Crystal record: MgZr6Al (Cmmm)

This crystal was modelled from MgZr6Al (P4/mmm) by rearranging the Mg and Al atoms into a pattern of space group Cmmm.

r2SCAN: meta-GGA DFT (VASP), gave the structure
PBEsol: plane-wave DFT (VASP), relaxed for itself
PET-OMAD-S: machine-learned potential, relaxed for itself

Computing times, on virtual CPUs of a shared Intel Xeon server
Method | k-points | One run
r2SCAN (VASP) | 5×4×5 | 6.3 min on 16 CPUs
PBEsol (VASP) | 5×4×5 | 3.6 min on 16 CPUs
PET-OMAD-S | n/a | under 1 s on 1 CPU
One run is the wall time to compute the 24-atom cell from scratch, at fixed geometry with those k-points, plus any analysis of its bands, orbitals and charges, which differs between methods.

The density of states is a broadened average over interpolated bands, and can be 20% or more from the value at the Fermi level itself. The k-mesh alone can make changes of about 3% in the density of states, so its trend here is hardly resolved.

{"space_group": "Cmmm (No. 65)", "abc_angstrom": [6.244, 18.77, 8.862], "angles": [90, 90, 90], "sites": [["Mg", "4i", 0, 0.3308, 0], ["Al", "2a", 0, 0, 0], ["Al", "4j", 0, 0.3354, 0.5], ["Mg", "2d", 0, 0, 0.5], ["Zr", "4i", 0, 0.1628, 0], ["Zr", "2b", 0, 0.5, 0], ["Zr", "4j", 0, 0.1694, 0.5], ["Zr", "2c", 0, 0.5, 0.5], ["Zr", "8m", 0.25, 0.25, 0.2591], ["Zr", "16r", 0.2503, 0.0834, 0.2492]]}

Formation energy (eV/atom): r2SCAN gives −0.154, PBEsol gives −0.161, PET-OMAD-S gives −0.151
Volume per atom (Å³): r2SCAN gives 21.64, PBEsol gives 20.92, PET-OMAD-S gives 20.92
Bulk modulus (GPa): PET-OMAD-S gives 83
Density of states within 0.4 eV of E_F (states/eV per atom): r2SCAN gives 0.84, PBEsol gives 0.88

It has no band gap in r2SCAN, and the states at the Fermi level are mainly Zr d.

At 0 K, PET-OMAD-S finds no imaginary vibration in a supercell of 48 atoms.